In4Ga2P3Sb3 (C2)

The starting structure is that of InP (F-43m), with 1/3 of the In replaced by Ga and 1/2 of the P replaced by Sb in one ordered arrangement.

We optimised the atoms and lattice with plane-wave PBEsol in VASP, keeping the symmetry. We then ran the hybrid HSE06 (VASP) on the result. For comparison we relaxed it with the machine-learned potential PET-MAD-S 1.6.

Computing times, on virtual CPUs of a shared server
Method | k-points | One run
PBEsol (VASP) | 5×5×4 | 2.6 min on 4 CPUs
rSCAN (VASP) | 5×5×4 | 6.5 min on 8 CPUs
HSE06 (VASP) | 3×3×2 | 6.5 min on 16 CPUs
PET-MAD-S 1.6 | n/a | under 1 s on 1 CPU
One run is the wall time to compute the 12-atom cell from scratch, at fixed geometry with those k-points, plus any analysis of its bands, orbitals and charges, which differs between methods.

The formation energy's elemental references include orthorhombic P.

{"space_group": "C2 (No. 5)", "abc_angstrom": [18.003, 6.08, 6.043], "angles": [90, 90.74, 90], "sites": [["P", "4c", 0.1588, 0.3229, 0.4824], ["P", "2a", 0, 0.3183, 0], ["Ga", "4c", 0.08, 0.1117, 0.2386], ["In", "4c", 0.2475, 0.0771, 0.7055], ["In", "4c", 0.4168, 0.0565, 0.2436], ["Sb", "2b", 0, 0.8565, 0.5], ["Sb", "4c", 0.1668, 0.8444, 0.0183]]}

In has 2 P at 2.56 to 2.58 and 2 Sb at 2.78 to 2.81 Å; Ga has 2 P at 2.38 to 2.40 and 2 Sb at 2.63 to 2.65 Å.

Property | Method and value
Band gap (eV) | PBEsol gives 0.09, HSE06 gives 0.90
Formation energy (eV/atom) | PBEsol gives −0.141, PET-MAD-S 1.6 gives −0.276
Volume per atom (Å³) | PBEsol gives 27.56, PET-MAD-S 1.6 gives 27.89
Bulk modulus (GPa) | PET-MAD-S 1.6 gives 55

The PBEsol gap is so narrow that the bands may be crossed or inverted.

At 0 K, PET-MAD-S 1.6 finds no imaginary vibration in a supercell of 24 atoms.